Relaxed structures: In3Ga2P4As

The amount of Si in In3Ga2P4As was varied, by putting it in place of one P atom (site 4 of 4) in cells of 30 and 10 atoms. In each cell the atoms and the lattice relaxed.

In3Ga2P4As (R3m), relaxed in PBEsol (VASP):
{"group": "R3m", "cell": {"a": 4.064, "c": 49.865}, "sites": [["As", "3a", 0, 0, 0.853], ["Ga", "3a", 0, 0, 0.2022], ["Ga", "3a", 0, 0, 0.9993], ["In", "3a", 0, 0, 0.3979], ["In", "3a", 0, 0, 0.6008], ["In", "3a", 0, 0, 0.8002], ["P", "3a", 0, 0, 0.0465], ["P", "3a", 0, 0, 0.2494], ["P", "3a", 0, 0, 0.4487], ["P", "3a", 0, 0, 0.6519]]}

Si substituting for P (site 4 of 4) in In3Ga2P4As (R3m), 8.33% Si, relaxed in PBEsol (VASP):
30
Lattice="-0.0021 -7.0592 -0.0009 -6.1124 -3.5314 0.0009 2.0404 -1.178 -16.5834" pbc="T T T"
Ga -2.042 -8.235 -16.512
Ga -4.071 -4.706 -16.512
Ga 0 -4.711 -16.513
P -4.074 -9.415 -15.879
P -2.036 -5.885 -15.879
Si 0.003 -2.355 -15.876
In -4.074 -9.415 -13.331
In -2.036 -5.885 -13.331
In 0 -2.354 -13.315
P -4.07 -7.064 -12.405
P 0.001 -7.058 -12.404
P -2.038 -3.534 -12.403
Ga -4.072 -7.063 -10.063
Ga 0 -7.052 -10.063
Ga -2.043 -3.535 -10.062
As -2.034 -8.239 -9.277
As -4.079 -4.711 -9.268
As 0 -4.702 -9.269
In -2.035 -8.239 -6.648
In -4.073 -4.71 -6.636
In 0.003 -4.707 -6.636
P -4.069 -9.415 -5.748
P -2.034 -5.89 -5.748
P 0.002 -2.354 -5.743
In -4.067 -9.407 -3.201
In -2.039 -5.895 -3.201
In -0.011 -2.347 -3.197
P -4.088 -7.054 -2.313
P 0.012 -7.051 -2.316
P -2.038 -3.546 -2.315

Si substituting for P (site 4 of 4) in In3Ga2P4As (R3m), 25% Si, relaxed in PBEsol (VASP):
10
Lattice="-4.0731 0 0 2.0365 -3.5274 0 2.0365 1.1758 16.7977" pbc="T T T"
Si -2.037 -1.176 0.744
In -2.037 -1.176 3.329
P 0 -2.352 4.295
Ga 0 -2.352 6.63
As 0 0 7.432
In 0 0 10.066
P 2.037 -1.176 10.967
In 2.037 -1.176 13.513
P 0 -2.352 14.425
Ga 0 -2.352 16.786
